Relaxed structures: Ta3W5

In Ta3W5, every W atom was replaced by Ti, Fe, Nb or Mo. Each began in the structure of Ta3W5, and the atoms and the lattice relaxed within its symmetry.

Ta3W5 (R32), relaxed in TM (VASP):
{"group": "R32", "cell": {"a": 7.244, "c": 8.875}, "sites": [["Ta", "9d", 0, 0.7521, 0], ["W", "6c", 0, 0, 0.2548], ["W", "9e", 0, 0.254, 0.5]]}

Ta3Ti5 (R32), relaxed in PBEsol (VASP):
{"group": "R32", "cell": {"a": 7.36, "c": 8.691}, "sites": [["Ta", "9d", 0, 0.7605, 0], ["Ti", "6c", 0, 0, 0.2694], ["Ti", "9e", 0, 0.2742, 0.5]]}

Ta3Fe5 (R32), spin-polarized, relaxed in PBEsol (VASP):
{"group": "R32", "cell": {"a": 6.641, "c": 8.26}, "sites": [["Fe", "6c", 0, 0, 0.2526], ["Fe", "9e", 0, 0.2482, 0.5], ["Ta", "9d", 0, 0.7428, 0]]}

Ta3Nb5 (R32), relaxed in PBEsol (VASP):
{"group": "R32", "cell": {"a": 7.422, "c": 9.053}, "sites": [["Nb", "6c", 0, 0, 0.2526], ["Nb", "9e", 0, 0.2516, 0.5], ["Ta", "9d", 0, 0.7525, 0]]}

Ta3Mo5 (R32), relaxed in PBEsol (VASP):
{"group": "R32", "cell": {"a": 7.189, "c": 8.813}, "sites": [["Mo", "6c", 0, 0, 0.2558], ["Mo", "9e", 0, 0.2549, 0.5], ["Ta", "9d", 0, 0.7524, 0]]}

Ta3Mo5 (R32), relaxed in TM (VASP):
{"group": "R32", "cell": {"a": 7.223, "c": 8.849}, "sites": [["Mo", "6c", 0, 0, 0.2556], ["Mo", "9e", 0, 0.2548, 0.5], ["Ta", "9d", 0, 0.7526, 0]]}

Ta3Ti5 (R32), held on the lattice of Ta3W5, relaxed in r2SCAN (VASP):
{"group": "R32", "cell": {"a": 7.259, "c": 8.901}, "sites": [["Ta", "9d", 0, 0.7615, 0], ["Ti", "6c", 0, 0, 0.2659], ["Ti", "9e", 0, 0.2675, 0.5]]}

Ta3Ti5 (R32), held on the lattice of Ta3W5, relaxed in PBEsol (VASP):
{"group": "R32", "cell": {"a": 7.221, "c": 8.847}, "sites": [["Ta", "9d", 0, 0.7604, 0], ["Ti", "6c", 0, 0, 0.2665], ["Ti", "9e", 0, 0.2685, 0.5]]}
